Relaxed structures: VPd2

A uniaxial stress strained VPd2 along [001]. Positive strain is tensile. The atoms and the rest of the lattice relaxed, so that the only stress is the imposed one.

VPd2 (Immm), relaxed in AM05 (VASP):
{"group": "Immm", "cell": {"a": 2.697, "b": 3.752, "c": 8.175}, "sites": [["Pd", "4i", 0, 0, 0.3375], ["V", "2a", 0, 0, 0]]}

VPd2 (Immm), relaxed in mBEEF (VASP):
{"group": "Immm", "cell": {"a": 2.718, "b": 3.72, "c": 8.273}, "sites": [["Pd", "4i", 0, 0, 0.3384], ["V", "2a", 0, 0, 0]]}

VPd2 (Immm), relaxed in r2SCAN+SOC (our DFT code):
{"group": "Immm", "cell": {"a": 2.72, "b": 3.767, "c": 8.263}, "sites": [["Pd", "4i", 0, 0, 0.3378], ["V", "2a", 0, 0, 0]]}

VPd2 (Immm), relaxed in HSE12s (our DFT code):
{"group": "Immm", "cell": {"a": 2.684, "b": 3.791, "c": 8.234}, "sites": [["Pd", "4i", 0, 0, 0.3372], ["V", "2a", 0, 0, 0]]}

VPd2 (Immm), relaxed in rev-vdW-DF2 (CP2K):
{"group": "Immm", "cell": {"a": 2.732, "b": 3.793, "c": 8.281}, "sites": [["Pd", "4i", 0, 0, 0.3378], ["V", "2a", 0, 0, 0]]}

VPd2 (Immm), -0.8% uniaxial strain along [001], relaxed in r2SCAN (our DFT code):
{"group": "Immm", "cell": {"a": 2.719, "b": 3.79, "c": 8.196}, "sites": [["Pd", "4i", 0, 0, 0.3371], ["V", "2a", 0, 0, 0]]}

VPd2 (Immm), -0.8% uniaxial strain along [001], relaxed in PBEsol (our DFT code):
{"group": "Immm", "cell": {"a": 2.701, "b": 3.775, "c": 8.128}, "sites": [["Pd", "4i", 0, 0, 0.337], ["V", "2a", 0, 0, 0]]}

VPd2 (Immm), -0.8% uniaxial strain along [001], relaxed in AM05 (VASP):
{"group": "Immm", "cell": {"a": 2.695, "b": 3.774, "c": 8.11}, "sites": [["Pd", "4i", 0, 0, 0.3369], ["V", "2a", 0, 0, 0]]}

VPd2 (Immm), -0.8% uniaxial strain along [001], relaxed in mBEEF (VASP):
{"group": "Immm", "cell": {"a": 2.715, "b": 3.745, "c": 8.207}, "sites": [["Pd", "4i", 0, 0, 0.3377], ["V", "2a", 0, 0, 0]]}

VPd2 (Immm), -0.8% uniaxial strain along [001], relaxed in HSE06 (our DFT code):
{"group": "Immm", "cell": {"a": 2.698, "b": 3.787, "c": 8.196}, "sites": [["Pd", "4i", 0, 0, 0.3372], ["V", "2a", 0, 0, 0]]}

VPd2 (Immm), -0.8% uniaxial strain along [001], relaxed in HSE12s (our DFT code):
{"group": "Immm", "cell": {"a": 2.681, "b": 3.817, "c": 8.17}, "sites": [["Pd", "4i", 0, 0, 0.3365], ["V", "2a", 0, 0, 0]]}

VPd2 (Immm), -1.6% uniaxial strain along [001], relaxed in r2SCAN (our DFT code):
{"group": "Immm", "cell": {"a": 2.717, "b": 3.814, "c": 8.13}, "sites": [["Pd", "4i", 0, 0, 0.3364], ["V", "2a", 0, 0, 0]]}

VPd2 (Immm), -1.6% uniaxial strain along [001], relaxed in PBEsol (our DFT code):
{"group": "Immm", "cell": {"a": 2.699, "b": 3.797, "c": 8.062}, "sites": [["Pd", "4i", 0, 0, 0.3363], ["V", "2a", 0, 0, 0]]}

VPd2 (Immm), -1.6% uniaxial strain along [001], relaxed in AM05 (VASP):
{"group": "Immm", "cell": {"a": 2.693, "b": 3.796, "c": 8.045}, "sites": [["Pd", "4i", 0, 0, 0.3362], ["V", "2a", 0, 0, 0]]}

VPd2 (Immm), -1.6% uniaxial strain along [001], relaxed in mBEEF (VASP):
{"group": "Immm", "cell": {"a": 2.709, "b": 3.775, "c": 8.141}, "sites": [["Pd", "4i", 0, 0, 0.3369], ["V", "2a", 0, 0, 0]]}

VPd2 (Immm), -1.6% uniaxial strain along [001], relaxed in HSE06 (our DFT code):
{"group": "Immm", "cell": {"a": 2.695, "b": 3.812, "c": 8.13}, "sites": [["Pd", "4i", 0, 0, 0.3364], ["V", "2a", 0, 0, 0]]}

VPd2 (Immm), -1.6% uniaxial strain along [001], relaxed in HSE12s (our DFT code):
{"group": "Immm", "cell": {"a": 2.679, "b": 3.843, "c": 8.104}, "sites": [["Pd", "4i", 0, 0, 0.3357], ["V", "2a", 0, 0, 0]]}

VPd2 (Immm), -2.4% uniaxial strain along [001], relaxed in r2SCAN (our DFT code):
{"group": "Immm", "cell": {"a": 2.714, "b": 3.839, "c": 8.064}, "sites": [["Pd", "4i", 0, 0, 0.3356], ["V", "2a", 0, 0, 0]]}

VPd2 (Immm), -2.4% uniaxial strain along [001], relaxed in PBEsol (our DFT code):
{"group": "Immm", "cell": {"a": 2.697, "b": 3.82, "c": 7.996}, "sites": [["Pd", "4i", 0, 0, 0.3356], ["V", "2a", 0, 0, 0]]}

VPd2 (Immm), -2.4% uniaxial strain along [001], relaxed in AM05 (VASP):
{"group": "Immm", "cell": {"a": 2.691, "b": 3.819, "c": 7.979}, "sites": [["Pd", "4i", 0, 0, 0.3355], ["V", "2a", 0, 0, 0]]}

VPd2 (Immm), -2.4% uniaxial strain along [001], relaxed in mBEEF (VASP):
{"group": "Immm", "cell": {"a": 2.704, "b": 3.806, "c": 8.075}, "sites": [["Pd", "4i", 0, 0, 0.3361], ["V", "2a", 0, 0, 0]]}

VPd2 (Immm), -2.4% uniaxial strain along [001], relaxed in r2SCAN+SOC (our DFT code):
{"group": "Immm", "cell": {"a": 2.713, "b": 3.84, "c": 8.064}, "sites": [["Pd", "4i", 0, 0, 0.3356], ["V", "2a", 0, 0, 0]]}

VPd2 (Immm), -2.4% uniaxial strain along [001], relaxed in HSE06 (our DFT code):
{"group": "Immm", "cell": {"a": 2.693, "b": 3.838, "c": 8.064}, "sites": [["Pd", "4i", 0, 0, 0.3356], ["V", "2a", 0, 0, 0]]}

VPd2 (Immm), -2.4% uniaxial strain along [001], relaxed in HSE12s (our DFT code):
{"group": "Immm", "cell": {"a": 2.678, "b": 3.868, "c": 8.038}, "sites": [["Pd", "4i", 0, 0, 0.335], ["V", "2a", 0, 0, 0]]}

VPd2 (Immm), -2.4% uniaxial strain along [001], relaxed in rev-vdW-DF2 (CP2K):
{"group": "Immm", "cell": {"a": 2.727, "b": 3.862, "c": 8.082}, "sites": [["Pd", "4i", 0, 0, 0.3356], ["V", "2a", 0, 0, 0]]}

VPd2 (Immm), -2.4% uniaxial strain along [001], other dimensions held, relaxed in r2SCAN (our DFT code):
{"group": "Immm", "cell": {"a": 2.722, "b": 3.766, "c": 8.064}, "sites": [["Pd", "4i", 0, 0, 0.3363], ["V", "2a", 0, 0, 0]]}

VPd2 (Immm), -2.4% uniaxial strain along [001], other dimensions held, relaxed in PBEsol (our DFT code):
{"group": "Immm", "cell": {"a": 2.702, "b": 3.753, "c": 7.996}, "sites": [["Pd", "4i", 0, 0, 0.3362], ["V", "2a", 0, 0, 0]]}

VPd2 (Immm), -2.4% uniaxial strain along [001], other dimensions held, relaxed in AM05 (VASP):
{"group": "Immm", "cell": {"a": 2.697, "b": 3.752, "c": 7.979}, "sites": [["Pd", "4i", 0, 0, 0.3361], ["V", "2a", 0, 0, 0]]}

VPd2 (Immm), -2.4% uniaxial strain along [001], other dimensions held, relaxed in mBEEF (VASP):
{"group": "Immm", "cell": {"a": 2.718, "b": 3.72, "c": 8.075}, "sites": [["Pd", "4i", 0, 0, 0.3369], ["V", "2a", 0, 0, 0]]}

VPd2 (Immm), -2.4% uniaxial strain along [001], other dimensions held, relaxed in HSE06 (our DFT code):
{"group": "Immm", "cell": {"a": 2.701, "b": 3.761, "c": 8.064}, "sites": [["Pd", "4i", 0, 0, 0.3364], ["V", "2a", 0, 0, 0]]}

VPd2 (Immm), -2.4% uniaxial strain along [001], other dimensions held, relaxed in HSE12s (our DFT code):
{"group": "Immm", "cell": {"a": 2.684, "b": 3.79, "c": 8.038}, "sites": [["Pd", "4i", 0, 0, 0.3357], ["V", "2a", 0, 0, 0]]}
